Computed properties of Zn2Hg2Se3Te (P3m1)

Zn2Hg2Se3Te was derived from Cd2Hg2Se3Te (P3m1; itself made from CdSe by substitution) by replacing Cd by Zn.

Method
Our DFT code relaxed the cell in r2SCAN, with our DFT code's soft PAW datasets, plane waves to 500 eV, Gaussian smearing of 0.02 eV. A copy was also relaxed with the hybrid HSE06 (our DFT code), PBEsol (our DFT code) and the machine-learned potential SevenNet-l3i5.

Computing times, on virtual CPUs of a shared AMD EPYC server
Method | k-points | One run
r2SCAN (our DFT code) | 7×7×2 | 53 s on 1 CPU
PBEsol (our DFT code) | 7×7×2 | 34 s on 1 CPU
r2SCAN+rVV10 (our DFT code) | 7×7×2 | 35 s on 1 CPU
TASK (GPAW) | 7×7×2 | not given
HSE06 (our DFT code) | 4×4×1 | 77 s on 1 CPU
N12-SX (VASP) | 4×4×1 | not given
SevenNet-l3i5 | n/a | under 1 s on 1 CPU
One run is the wall time to compute the 8-atom cell from scratch, at fixed geometry with those k-points, plus any analysis of its bands, orbitals and charges, which differs between methods. Semilocal runs correct the energies, forces and stresses of HSE06 (our DFT code) and N12-SX (VASP) for a coarse k-mesh, and a single run's time leaves them out.

Spin-orbit coupling is left out of the properties listed below, though the crystal holds Hg and Te. The HSE06 k-mesh is coarse, which can put its gap about 0.1 eV off.

Structure
The crystal is trigonal (P3m1). Its primitive cell in extended XYZ format, in Å:
8
Lattice="4.2533 0 0 -2.1267 3.6835 0 0 0 14.0444" pbc="T T T"
Se 2.127 1.228 6.233
Se 2.127 1.228 13.05
Se 0 2.456 9.393
Zn 2.127 1.228 3.778
Zn 0 2.456 6.945
Te 0 2.456 2.843
Hg 2.127 1.228 10.406
Hg 0 2.456 0.043

Stability
At 0 K, r2SCAN finds no imaginary vibration at the zone centre.

Properties
Property | r2SCAN | HSE06 | PBEsol | SevenNet-l3i5
Band gap (eV) | 0.12 | 0.59 | 0.00 | n/a
Formation energy (eV/atom) | −0.465 | −0.521 | −0.356 | −0.387
Volume per atom (Å³) | 27.50 | 27.72 | 26.91 | 28.71
Bulk modulus (GPa) | n/a | n/a | 53 | 44
Harmonic-mean electron mass (m_e) | n/a | 0.058 | n/a | n/a
Harmonic-mean hole mass (m_e) | n/a | 0.16 | n/a | n/a
Shear modulus (GPa) | n/a | n/a | 18 | 15
Debye temperature from elasticity (K) | n/a | n/a | 181 | 165

The r2SCAN gap is so narrow that the bands may be crossed or inverted.